Relaxed structures: SrPbHf2O6

In SrPbHf2O6, every Hf atom was replaced by Ti, Zr or Sn. Each began in the structure of SrPbHf2O6, and the atoms and the lattice relaxed within its symmetry.

SrPbHf2O6 (P4/mmm), unstable to distortion according to a learned potential, relaxed in PBEsol (our DFT code):
{"group": "P4/mmm", "cell": {"a": 4.111, "c": 8.227}, "sites": [["Hf", "2g", 0, 0, 0.249], ["O", "1a", 0, 0, 0], ["O", "1b", 0, 0, 0.5], ["O", "4i", 0, 0.5, 0.244], ["Pb", "1d", 0.5, 0.5, 0.5], ["Sr", "1c", 0.5, 0.5, 0]]}

SrPbSn2O6 (P4/mmm), unstable to distortion according to a learned potential, relaxed in optB88-vdW (SIESTA):
{"group": "P4/mmm", "cell": {"a": 4.142, "c": 8.291}, "sites": [["O", "1a", 0, 0, 0], ["O", "1b", 0, 0, 0.5], ["O", "4i", 0, 0.5, 0.2439], ["Pb", "1d", 0.5, 0.5, 0.5], ["Sn", "2g", 0, 0, 0.2491], ["Sr", "1c", 0.5, 0.5, 0]]}

SrPbTi2O6 (P4/mmm), held on the lattice of SrPbHf2O6, relaxed in r2SCAN (our DFT code):
{"group": "P4/mmm", "cell": {"a": 4.124, "c": 8.252}, "sites": [["O", "1a", 0, 0, 0], ["O", "1b", 0, 0, 0.5], ["O", "4i", 0, 0.5, 0.2452], ["Pb", "1d", 0.5, 0.5, 0.5], ["Sr", "1c", 0.5, 0.5, 0], ["Ti", "2g", 0, 0, 0.2476]]}

SrPbTi2O6 (P4/mmm), held on the lattice of SrPbHf2O6, relaxed in PBEsol (our DFT code):
{"group": "P4/mmm", "cell": {"a": 4.111, "c": 8.227}, "sites": [["O", "1a", 0, 0, 0], ["O", "1b", 0, 0, 0.5], ["O", "4i", 0, 0.5, 0.245], ["Pb", "1d", 0.5, 0.5, 0.5], ["Sr", "1c", 0.5, 0.5, 0], ["Ti", "2g", 0, 0, 0.2477]]}

SrPbTi2O6 (P4/mmm), held on the lattice of SrPbHf2O6, relaxed in optB88-vdW (SIESTA):
{"group": "P4/mmm", "cell": {"a": 4.147, "c": 8.3}, "sites": [["O", "1a", 0, 0, 0], ["O", "1b", 0, 0, 0.5], ["O", "4i", 0, 0.5, 0.2439], ["Pb", "1d", 0.5, 0.5, 0.5], ["Sr", "1c", 0.5, 0.5, 0], ["Ti", "2g", 0, 0, 0.2469]]}
